MoAl5 (P-62m)

This crystal was derived from RuAl5 (P-62m) by replacing Ru by Mo.

Method
Structure relaxed by r2SCAN in our DFT code. Relaxed separately: the hybrid HSE06 (our DFT code).

Computing times, on virtual CPUs of a shared AMD EPYC server
Method | k-points | One run
r2SCAN (our DFT code) | 10×10×9 | 27 s on 1 CPU
MS1 (VASP) | 10×10×9 | not given
r2SCAN+rVV10 (VASP) | 10×10×9 | not given
HSE06 (our DFT code) | 8×8×7 | 54 s on 2 CPUs
HISS (our DFT code) | 8×8×7 | 51 s on 2 CPUs
PBEsol+DMFT (w2dynamics) | 12×14×14 | not given
One run is the wall time to compute the 6-atom cell from scratch, at fixed geometry with those k-points, plus any analysis of its bands, orbitals and charges, which differs between methods. DMFT's k-points and times are for primitive cells, which can have fewer atoms, and one run covers its bands and all the iterations of its loop.

The plasma energy is the unscreened one, from the bands' slopes on the Fermi surface, which was sampled on a fine grid of its own, and not on the k-mesh. It is not the plasmon's energy, which is shifted by transitions between bands. Among metals that have been measured, Drude fits to optical data mostly come within 10% of such values for simple and noble metals. They are up to about 40% lower for transition metals and their compounds, and lower still for strongly correlated ones. The mean over directions is a root mean square. The resistivity is only the part that phonons cause in a perfect, ordered crystal, by the Boltzmann equation with harmonic phonons and no thermal expansion. ABINIT's is scaled to our DFT code's PBEsol plasma energy. In tests, half of 74 compounds measured 1.1 to 2 times r2SCAN's value, or 1.2 to 2.1 times PBEsol's, in part from their defects. A quarter measured more, carbides often several times as much, and a few about a third less than was computed. The mean over directions is the inverse of the mean conductivity, and is near a polycrystal's value. HSE06 tends to make a metal's bands too wide and its moments too large, so a GGA is often nearer to measurement.

Structure
The crystal is hexagonal (P-62m). Its primitive cell in extended XYZ format, in Å:
6
Lattice="4.7727 0 0 -2.3864 4.1333 0 0 0 4.6473" pbc="T T T"
Al 0 2.756 0
Al 2.386 1.378 0
Al 1.541 0 2.324
Al 1.616 2.799 2.324
Al -0.77 1.334 2.324
Mo 0 0 0

Properties
Formation energy (eV/atom): r2SCAN gives −0.139, HSE06 gives −0.132
Volume per atom (Å³): r2SCAN gives 15.28, HSE06 gives 15.33
Resistivity from phonons at 300 K (mean over directions), in μΩ cm: r2SCAN gives 30.3
Drude plasma energy (mean over directions), in eV: r2SCAN gives 4.16

It has no band gap in r2SCAN, and the states at the Fermi level are mainly Mo d and Al p. It has none in HSE06 or HISS either. Dynamical mean-field theory (PBEsol+DMFT in w2dynamics; U = 3.2 eV and J = 0.53 eV on Mo d) describes the paramagnet at 600 K. Such results depend on U and J. The paramagnet is a Fermi liquid. It has a mass enhancement of 1.1 and no large unscreened d moment.

Stability
At 0 K, r2SCAN finds no imaginary vibration in a supercell of 162 atoms.